Relaxed structures: Ca3Ag2Al9

In Ca3Ag2Al9, one Al atom in 18 (8-fold site) was replaced by Ge, Sn or Hg. All runs used one cell of 28 atoms, in which the atoms and the lattice relaxed.

Ca3Ag2Al9 (C2/m), relaxed in r2SCAN:
{"group": "C2/m", "cell": {"a": 13.557, "b": 9.87, "c": 4.431, "beta": 109.04}, "sites": [["Ag", "4h", 0, 0.316, 0.5], ["Al", "2b", 0, 0.5, 0], ["Al", "8j", 0.1408, 0.2819, 0.141], ["Al", "8j", 0.1551, 0.1343, 0.6553], ["Ca", "2a", 0, 0, 0], ["Ca", "4i", 0.2031, 0.5, 0.7032]]}

Ca3Ag2Al9 (C2/m), relaxed in PBEsol:
{"group": "C2/m", "cell": {"a": 13.429, "b": 9.815, "c": 4.41, "beta": 109.14}, "sites": [["Ag", "4h", 0, 0.3185, 0.5], ["Al", "2b", 0, 0.5, 0], ["Al", "8j", 0.1405, 0.2827, 0.1406], ["Al", "8j", 0.1536, 0.1343, 0.6538], ["Ca", "2a", 0, 0, 0], ["Ca", "4i", 0.2046, 0.5, 0.7047]]}

Ca3Ag2Al9 (C2/m), relaxed in HSE06:
{"group": "C2/m", "cell": {"a": 13.599, "b": 9.904, "c": 4.444, "beta": 109.03}, "sites": [["Ag", "4h", 0, 0.3171, 0.5], ["Al", "2b", 0, 0.5, 0], ["Al", "8j", 0.1415, 0.282, 0.1417], ["Al", "8j", 0.1549, 0.134, 0.655], ["Ca", "2a", 0, 0, 0], ["Ca", "4i", 0.2038, 0.5, 0.7039]]}

Ca3Ag2Al9 (C2/m), relaxed in HISS:
{"group": "C2/m", "cell": {"a": 13.589, "b": 9.899, "c": 4.436, "beta": 109.0}, "sites": [["Ag", "4h", 0, 0.3173, 0.5], ["Al", "2b", 0, 0.5, 0], ["Al", "8j", 0.1417, 0.2819, 0.1419], ["Al", "8j", 0.1553, 0.134, 0.6553], ["Ca", "2a", 0, 0, 0], ["Ca", "4i", 0.2038, 0.5, 0.7039]]}

Ge substituting for Al (8-fold site) in Ca3Ag2Al9 (C2/m), 1 in 18, relaxed in r2SCAN:
{"group": "C2/m", "cell": {"a": 13.451, "b": 10.092, "c": 8.818, "beta": 109.14}, "sites": [["Ag", "8j", 0.0004, 0.2893, 0.2446], ["Al", "2b", 0, 0.5, 0], ["Al", "8j", 0.1321, 0.2776, 0.566], ["Al", "8j", 0.1349, 0.2798, 0.0671], ["Al", "8j", 0.1641, 0.1312, 0.832], ["Al", "8j", 0.1651, 0.1313, 0.3323], ["Ca", "2a", 0, 0, 0], ["Ca", "2c", 0, 0, 0.5], ["Ca", "4i", 0.19, 0.5, 0.8421], ["Ca", "4i", 0.1901, 0.5, 0.3478], ["Ge", "2d", 0, 0.5, 0.5]]}

Ge substituting for Al (8-fold site) in Ca3Ag2Al9 (C2/m), 1 in 18, relaxed in PBEsol:
{"group": "C2/m", "cell": {"a": 13.325, "b": 10.066, "c": 8.751, "beta": 109.18}, "sites": [["Ag", "8j", 0.0004, 0.2911, 0.2452], ["Al", "2b", 0, 0.5, 0], ["Al", "8j", 0.1317, 0.2787, 0.5659], ["Al", "8j", 0.1347, 0.2804, 0.0671], ["Al", "8j", 0.163, 0.1306, 0.8316], ["Al", "8j", 0.1641, 0.131, 0.3319], ["Ca", "2a", 0, 0, 0], ["Ca", "2c", 0, 0, 0.5], ["Ca", "4i", 0.1906, 0.5, 0.8425], ["Ca", "4i", 0.1907, 0.5, 0.3481], ["Ge", "2d", 0, 0.5, 0.5]]}

Ge substituting for Al (8-fold site) in Ca3Ag2Al9 (C2/m), 1 in 18, relaxed in HSE06:
{"group": "C2/m", "cell": {"a": 13.522, "b": 10.065, "c": 8.86, "beta": 109.14}, "sites": [["Ag", "8j", 0.0002, 0.2965, 0.2445], ["Al", "2b", 0, 0.5, 0], ["Al", "8j", 0.1359, 0.2787, 0.5679], ["Al", "8j", 0.1378, 0.2805, 0.0686], ["Al", "8j", 0.1616, 0.1315, 0.8308], ["Al", "8j", 0.1622, 0.1315, 0.3308], ["Ca", "2a", 0, 0, 0], ["Ca", "2c", 0, 0, 0.5], ["Ca", "4i", 0.1937, 0.5, 0.3491], ["Ca", "4i", 0.1939, 0.5, 0.8446], ["Ge", "2d", 0, 0.5, 0.5]]}

Sn substituting for Al (8-fold site) in Ca3Ag2Al9 (C2/m), 1 in 18, relaxed in r2SCAN:
{"group": "C2/m", "cell": {"a": 13.596, "b": 10.022, "c": 8.874, "beta": 109.06}, "sites": [["Ag", "8j", 0.0002, 0.3001, 0.7588], ["Al", "2b", 0, 0.5, 0], ["Al", "8j", 0.1401, 0.2816, 0.0702], ["Al", "8j", 0.1457, 0.2733, 0.5726], ["Al", "8j", 0.1569, 0.131, 0.3267], ["Al", "8j", 0.1587, 0.1318, 0.8312], ["Ca", "2a", 0, 0, 0], ["Ca", "2c", 0, 0, 0.5], ["Ca", "4i", 0.1977, 0.5, 0.8482], ["Ca", "4i", 0.1978, 0.5, 0.3494], ["Sn", "2d", 0, 0.5, 0.5]]}

Sn substituting for Al (8-fold site) in Ca3Ag2Al9 (C2/m), 1 in 18, relaxed in PBEsol:
{"group": "C2/m", "cell": {"a": 13.417, "b": 10.076, "c": 8.779, "beta": 109.09}, "sites": [["Ag", "8j", 0, 0.2946, 0.7551], ["Al", "2b", 0, 0.5, 0], ["Al", "8j", 0.1366, 0.2822, 0.0684], ["Al", "8j", 0.1419, 0.2728, 0.5706], ["Al", "8j", 0.159, 0.1298, 0.327], ["Al", "8j", 0.1603, 0.1305, 0.8325], ["Ca", "2a", 0, 0, 0], ["Ca", "2c", 0, 0, 0.5], ["Ca", "4i", 0.1949, 0.5, 0.8469], ["Ca", "4i", 0.1957, 0.5, 0.3484], ["Sn", "2d", 0, 0.5, 0.5]]}

Sn substituting for Al (8-fold site) in Ca3Ag2Al9 (C2/m), 1 in 18, relaxed in HSE06:
{"group": "C2/m", "cell": {"a": 13.656, "b": 9.998, "c": 8.923, "beta": 109.08}, "sites": [["Ag", "8j", 0.0002, 0.3053, 0.7595], ["Al", "2b", 0, 0.5, 0], ["Al", "8j", 0.1422, 0.2819, 0.0712], ["Al", "8j", 0.1469, 0.2743, 0.5734], ["Al", "8j", 0.1558, 0.1314, 0.3264], ["Al", "8j", 0.1572, 0.132, 0.8303], ["Ca", "2a", 0, 0, 0], ["Ca", "2c", 0, 0, 0.5], ["Ca", "4i", 0.1998, 0.5, 0.3505], ["Ca", "4i", 0.1999, 0.5, 0.8494], ["Sn", "2d", 0, 0.5, 0.5]]}

Hg substituting for Al (8-fold site) in Ca3Ag2Al9 (C2/m), 1 in 18, relaxed in r2SCAN:
{"group": "C2/m", "cell": {"a": 13.568, "b": 9.963, "c": 8.862, "beta": 109.05}, "sites": [["Ag", "8j", 0.0004, 0.3051, 0.2398], ["Al", "2b", 0, 0.5, 0], ["Al", "8j", 0.1389, 0.2796, 0.5695], ["Al", "8j", 0.1413, 0.2804, 0.0707], ["Al", "8j", 0.1567, 0.133, 0.8283], ["Al", "8j", 0.158, 0.1333, 0.3291], ["Ca", "2a", 0, 0, 0], ["Ca", "2c", 0, 0, 0.5], ["Ca", "4i", 0.2, 0.5, 0.851], ["Ca", "4i", 0.2007, 0.5, 0.3494], ["Hg", "2d", 0, 0.5, 0.5]]}

Hg substituting for Al (8-fold site) in Ca3Ag2Al9 (C2/m), 1 in 18, relaxed in PBEsol:
{"group": "C2/m", "cell": {"a": 13.417, "b": 9.916, "c": 8.827, "beta": 109.2}, "sites": [["Ag", "8j", 0.0005, 0.308, 0.2406], ["Al", "2b", 0, 0.5, 0], ["Al", "8j", 0.1375, 0.2806, 0.5689], ["Al", "8j", 0.1407, 0.2812, 0.0703], ["Al", "8j", 0.1553, 0.133, 0.8275], ["Al", "8j", 0.157, 0.1333, 0.3286], ["Ca", "2a", 0, 0, 0], ["Ca", "2c", 0, 0, 0.5], ["Ca", "4i", 0.2015, 0.5, 0.8519], ["Ca", "4i", 0.2022, 0.5, 0.3501], ["Hg", "2d", 0, 0.5, 0.5]]}

Hg substituting for Al (8-fold site) in Ca3Ag2Al9 (C2/m), 1 in 18, relaxed in HSE06:
{"group": "C2/m", "cell": {"a": 13.609, "b": 9.99, "c": 8.891, "beta": 109.05}, "sites": [["Ag", "8j", 0.0003, 0.3074, 0.2404], ["Al", "2b", 0, 0.5, 0], ["Al", "8j", 0.1399, 0.2795, 0.5701], ["Al", "8j", 0.1423, 0.2805, 0.0713], ["Al", "8j", 0.1561, 0.1328, 0.8281], ["Al", "8j", 0.1573, 0.1331, 0.3287], ["Ca", "2a", 0, 0, 0], ["Ca", "2c", 0, 0, 0.5], ["Ca", "4i", 0.201, 0.5, 0.8515], ["Ca", "4i", 0.2018, 0.5, 0.3499], ["Hg", "2d", 0, 0.5, 0.5]]}

Hg substituting for Al (8-fold site) in Ca3Ag2Al9 (C2/m), 1 in 18, relaxed in HISS:
{"group": "C2/m", "cell": {"a": 13.602, "b": 9.984, "c": 8.873, "beta": 109.01}, "sites": [["Ag", "8j", 0.0004, 0.3076, 0.241], ["Al", "2b", 0, 0.5, 0], ["Al", "8j", 0.1401, 0.2795, 0.5701], ["Al", "8j", 0.1425, 0.2804, 0.0714], ["Al", "8j", 0.1563, 0.1328, 0.8282], ["Al", "8j", 0.1576, 0.133, 0.3288], ["Ca", "2a", 0, 0, 0], ["Ca", "2c", 0, 0, 0.5], ["Ca", "4i", 0.201, 0.5, 0.8515], ["Ca", "4i", 0.2018, 0.5, 0.3499], ["Hg", "2d", 0, 0.5, 0.5]]}
